Relaxed structures: Al4N3P

In Al4N3P, every Al atom was replaced by B, Ga or In. Each began in the structure of Al4N3P, and the atoms and the lattice relaxed within its symmetry.

Al4N3P (Pm), relaxed in r2SCAN0:
{"group": "Pm", "cell": {"a": 5.266, "b": 3.262, "c": 5.732, "beta": 90.54}, "sites": [["Al", "1a", 0.5222, 0, 0.7952], ["Al", "1a", 0.934, 0, 0.1678], ["Al", "1b", 0.0169, 0.5, 0.6671], ["Al", "1b", 0.5261, 0.5, 0.3747], ["N", "1a", 0.8846, 0, 0.8187], ["N", "1b", 0.3871, 0.5, 0.6687], ["N", "1b", 0.8782, 0.5, 0.3493], ["P", "1a", 0.371, 0, 0.1584]]}

B4N3P (Pm), relaxed in HSE06:
{"group": "Pm", "cell": {"a": 4.519, "b": 2.701, "c": 4.737, "beta": 90.16}, "sites": [["B", "1a", 0.517, 0, 0.8002], ["B", "1a", 0.9619, 0, 0.1694], ["B", "1b", 0.0082, 0.5, 0.6639], ["B", "1b", 0.5261, 0.5, 0.3718], ["N", "1a", 0.8776, 0, 0.8211], ["N", "1b", 0.3834, 0.5, 0.6653], ["N", "1b", 0.8718, 0.5, 0.3428], ["P", "1a", 0.374, 0, 0.1656]]}

B4N3P (Pm), relaxed in r2SCAN0:
{"group": "Pm", "cell": {"a": 4.515, "b": 2.698, "c": 4.731, "beta": 90.16}, "sites": [["B", "1a", 0.5168, 0, 0.8006], ["B", "1a", 0.9627, 0, 0.1697], ["B", "1b", 0.0077, 0.5, 0.6638], ["B", "1b", 0.5259, 0.5, 0.3714], ["N", "1a", 0.8775, 0, 0.821], ["N", "1b", 0.3836, 0.5, 0.6651], ["N", "1b", 0.8716, 0.5, 0.3427], ["P", "1a", 0.3741, 0, 0.1658]]}

Ga4N3P (Pm), relaxed in HSE06:
{"group": "Pm", "cell": {"a": 5.471, "b": 3.348, "c": 5.824, "beta": 90.39}, "sites": [["Ga", "1a", 0.5193, 0, 0.8012], ["Ga", "1a", 0.9533, 0, 0.1673], ["Ga", "1b", 0.0156, 0.5, 0.667], ["Ga", "1b", 0.5215, 0.5, 0.3675], ["N", "1a", 0.8818, 0, 0.8209], ["N", "1b", 0.3826, 0.5, 0.6695], ["N", "1b", 0.8756, 0.5, 0.3456], ["P", "1a", 0.3702, 0, 0.1612]]}

Ga4N3P (Pm), relaxed in r2SCAN0:
{"group": "Pm", "cell": {"a": 5.443, "b": 3.326, "c": 5.792, "beta": 90.39}, "sites": [["Ga", "1a", 0.5193, 0, 0.8013], ["Ga", "1a", 0.9535, 0, 0.1672], ["Ga", "1b", 0.0156, 0.5, 0.6669], ["Ga", "1b", 0.5219, 0.5, 0.3676], ["N", "1a", 0.8817, 0, 0.8208], ["N", "1b", 0.3825, 0.5, 0.6693], ["N", "1b", 0.8756, 0.5, 0.3457], ["P", "1a", 0.37, 0, 0.1611]]}

In4N3P (Pm), relaxed in r2SCAN0:
{"group": "Pm", "cell": {"a": 5.967, "b": 3.652, "c": 6.391, "beta": 90.52}, "sites": [["In", "1a", 0.5194, 0, 0.8022], ["In", "1a", 0.9528, 0, 0.1667], ["In", "1b", 0.0154, 0.5, 0.6687], ["In", "1b", 0.5194, 0.5, 0.3656], ["N", "1a", 0.8836, 0, 0.8229], ["N", "1b", 0.3824, 0.5, 0.6698], ["N", "1b", 0.8777, 0.5, 0.3461], ["P", "1a", 0.3693, 0, 0.158]]}

Ga4N3P (Pm), held on the lattice of Al4N3P, relaxed in r2SCAN:
{"group": "Pm", "cell": {"a": 5.29, "b": 3.278, "c": 5.756, "beta": 90.52}, "sites": [["Ga", "1a", 0.5193, 0, 0.8006], ["Ga", "1a", 0.9497, 0, 0.1668], ["Ga", "1b", 0.0149, 0.5, 0.6678], ["Ga", "1b", 0.5195, 0.5, 0.3683], ["N", "1a", 0.8844, 0, 0.821], ["N", "1b", 0.3827, 0.5, 0.6699], ["N", "1b", 0.8788, 0.5, 0.3471], ["P", "1a", 0.3707, 0, 0.1584]]}

Ga4N3P (Pm), held on the lattice of Al4N3P, relaxed in PBEsol:
{"group": "Pm", "cell": {"a": 5.291, "b": 3.28, "c": 5.758, "beta": 90.62}, "sites": [["Ga", "1a", 0.5201, 0, 0.8], ["Ga", "1a", 0.9479, 0, 0.1668], ["Ga", "1b", 0.0153, 0.5, 0.6682], ["Ga", "1b", 0.5196, 0.5, 0.3688], ["N", "1a", 0.8851, 0, 0.8209], ["N", "1b", 0.3827, 0.5, 0.6704], ["N", "1b", 0.8793, 0.5, 0.3473], ["P", "1a", 0.37, 0, 0.1576]]}

Ga4N3P (Pm), held on the lattice of Al4N3P, relaxed in HSE06:
{"group": "Pm", "cell": {"a": 5.286, "b": 3.273, "c": 5.749, "beta": 90.56}, "sites": [["Ga", "1a", 0.5198, 0, 0.8], ["Ga", "1a", 0.948, 0, 0.1668], ["Ga", "1b", 0.0153, 0.5, 0.668], ["Ga", "1b", 0.52, 0.5, 0.3689], ["N", "1a", 0.8847, 0, 0.8211], ["N", "1b", 0.3829, 0.5, 0.67], ["N", "1b", 0.8791, 0.5, 0.3472], ["P", "1a", 0.3701, 0, 0.158]]}

Ga4N3P (Pm), held on the lattice of Al4N3P, relaxed in r2SCAN0:
{"group": "Pm", "cell": {"a": 5.265, "b": 3.262, "c": 5.732, "beta": 90.54}, "sites": [["Ga", "1a", 0.5195, 0, 0.8002], ["Ga", "1a", 0.9486, 0, 0.1668], ["Ga", "1b", 0.015, 0.5, 0.6678], ["Ga", "1b", 0.52, 0.5, 0.3689], ["N", "1a", 0.8845, 0, 0.8211], ["N", "1b", 0.383, 0.5, 0.6698], ["N", "1b", 0.8789, 0.5, 0.3471], ["P", "1a", 0.3705, 0, 0.1583]]}
